Relaxed structures: Sc2MnRh3

Films of Sc2MnRh3 with (010) faces were cut to different thicknesses. Each has the bulk's composition, and bare surfaces. Indices refer to the conventional cell of the ordered crystal (Cmmm). On the cubic axes of the simpler crystal in which Sc and Mn aren't told apart, (010) is of the type {110}. The in-plane lattice was held at the bulk's, and all atoms relaxed.

The (010) surface of Sc2MnRh3 (Cmmm), 6.6 Å film, spin-polarized, relaxed in PBEsol:
6
Lattice="3.1795 0 0 0 4.3609 0 0 0 17.309" pbc="T T F"
Sc 0 0 6.442
Rh 1.59 2.18 6.699
Rh 1.59 0 8.654
Mn 0 2.18 8.654
Rh 1.59 2.18 10.61
Sc 0 0 10.867

The (010) surface of Sc2MnRh3 (Cmmm), 13.1 Å film, spin-polarized, relaxed in PBEsol:
12
Lattice="3.1795 0 0 0 4.3609 0 0 0 23.8806" pbc="T T F"
Sc 0 0 6.442
Rh 1.59 2.18 6.7
Rh 1.59 0 8.632
Mn 0 2.18 8.671
Sc 0 0 10.773
Rh 1.59 2.18 10.812
Rh 1.59 0 13.069
Sc 0 2.18 13.107
Mn 0 0 15.21
Rh 1.59 2.18 15.248
Rh 1.59 0 17.181
Sc 0 2.18 17.439

The (010) surface of Sc2MnRh3 (Cmmm), 19.7 Å film, spin-polarized, relaxed in PBEsol:
18
Lattice="3.1795 0 0 0 4.3609 0 0 0 30.4523" pbc="T T F"
Sc 0 0 6.439
Rh 1.59 2.18 6.704
Rh 1.59 0 8.636
Mn 0 2.18 8.673
Sc 0 0 10.774
Rh 1.59 2.18 10.813
Rh 1.59 0 13.072
Sc 0 2.18 13.1
Mn 0 0 15.226
Rh 1.59 2.18 15.226
Rh 1.59 0 17.38
Sc 0 2.18 17.353
Rh 1.59 2.18 19.639
Sc 0 0 19.678
Rh 1.59 0 21.817
Mn 0 2.18 21.779
Rh 1.59 2.18 23.748
Sc 0 0 24.014
